Mn4AuZn3 (P4/mmm)

The starting structure is that of MnZn (Pm-3m), with 1/4 of the Zn replaced by Au in one ordered arrangement.

The geometry is from PBE (Quantum ESPRESSO, 45 Ry cutoff) under symmetry constraints. Single-point runs followed with LAK (VASP). Values from the machine-learned potential MACE-MPA-0 follow a separate relaxation.

Computing times, on virtual CPUs of a shared server
Method | k-points | One run
PBE (Quantum ESPRESSO) | 13×13×4 | 2.8 min on 16 CPUs
LAK (VASP) | 13×13×4 | not given
MACE-MPA-0 | n/a | under 1 s on 1 CPU
One run is the wall time to compute the 8-atom cell from scratch, at fixed geometry with those k-points, plus any analysis of its bands, orbitals and charges, which differs between methods.

The density of states is a broadened average over interpolated bands, and can be 20% or more from the value at the Fermi level itself. The formation energy's elemental references include antiferromagnetic fcc Mn. The spins were started parallel, and another order may lie lower.

The crystal is tetragonal (P4/mmm). Its primitive cell in JSON:
{"lattice_angstrom": [[3.0896, 0.0, 0.0], [0.0, 0.0, -3.0896], [0.0, 12.172, 0.0]], "species": ["Mn", "Mn", "Mn", "Mn", "Zn", "Zn", "Zn", "Au"], "fractional": [[0.0, 0.0, 0.619], [0.0, 0.0, 0.8619], [0.0, 0.0, 0.1381], [0.0, 0.0, 0.381], [0.5, 0.5, 0.7375], [0.5, 0.5, 0.2625], [0.5, 0.5, 0.5], [0.5, 0.5, 0.0]]}

Property | Method and value
Formation energy (eV/atom) | PBE gives 0.052, MACE-MPA-0 gives 0.030
Spin moment per atom (μB) | PBE gives 1.74, LAK gives 1.93
Volume per atom (Å³) | PBE gives 14.52, MACE-MPA-0 gives 14.58
Density of states at E_F (states/eV per atom) | PBE gives 0.61, LAK gives 0.40

It has no band gap in PBE, and the states at the Fermi level are mainly Mn d.

At 0 K, MACE-MPA-0 finds almost no stiffness against one strain. In PBE it is unstable against its elements.